Relaxed structures: MgPb

Films of MgPb with (100) faces were cut to different thicknesses. Each has the bulk's composition, and bare surfaces. Indices refer to the conventional cell of the ordered crystal (C2/m). The in-plane lattice was held at the bulk's, and all atoms relaxed.

MgPb (C2/m), relaxed in PBEsol (GPAW):
{"group": "C2/m", "cell": {"a": 11.31, "b": 3.431, "c": 5.385, "beta": 104.67}, "sites": [["Mg", "4i", 0.1294, 0, 0.3232], ["Pb", "4i", 0.1191, 0.5, 0.8107]]}

The (100) surface of MgPb (C2/m), 5.5 Å film, relaxed in PBEsol (GPAW) (doubtful):
4
Lattice="3.4297 0 0 0 5.3857 0 0 0 15.8425" pbc="T T F"
Pb 0 0.275 6.492
Mg 1.715 2.952 6.722
Mg 1.715 5.266 9.121
Pb 0 2.558 9.351

The (100) surface of MgPb (C2/m), 11.0 Å film, relaxed in PBEsol (GPAW):
8
Lattice="3.4297 0 0 0 5.3857 0 0 0 21.3198" pbc="T T F"
Pb 0 5.339 6.557
Mg 1.715 2.635 6.69
Mg 1.715 0.098 9.219
Pb 0 2.843 9.324
Pb 1.715 1.406 11.995
Mg 0 4.152 12.101
Mg 0 1.614 14.63
Pb 1.715 4.296 14.763

The (100) surface of MgPb (C2/m), 16.4 Å film, relaxed in PBEsol (GPAW):
12
Lattice="3.4297 0 0 0 5.3857 0 0 0 26.7971" pbc="T T F"
Pb 0 0.145 6.623
Mg 1.715 2.843 6.681
Pb 0 2.537 9.298
Mg 1.715 5.189 9.3
Pb 1.715 1.242 12.045
Mg 0 3.972 12.054
Mg 0 1.694 14.743
Pb 1.715 4.423 14.752
Mg 1.715 0.477 17.498
Pb 0 3.129 17.499
Mg 1.715 2.823 20.116
Pb 0 0.135 20.174

The (100) surface of MgPb (C2/m), 21.9 Å film, relaxed in PBEsol (GPAW):
16
Lattice="3.4297 0 0 0 5.3857 0 0 0 32.2744" pbc="T T F"
Pb 0 0.296 6.601
Mg 1.715 2.994 6.668
Pb 0 2.545 9.296
Mg 1.715 5.211 9.294
Mg 0 4.006 12.041
Pb 1.715 1.277 12.07
Pb 1.715 4.156 14.721
Mg 0 1.438 14.827
Mg 1.715 0.258 17.447
Pb 0 2.926 17.553
Pb 0 0.419 20.204
Mg 1.715 3.076 20.233
Mg 0 1.871 22.98
Pb 1.715 4.537 22.978
Mg 0 4.088 25.606
Pb 1.715 1.4 25.673
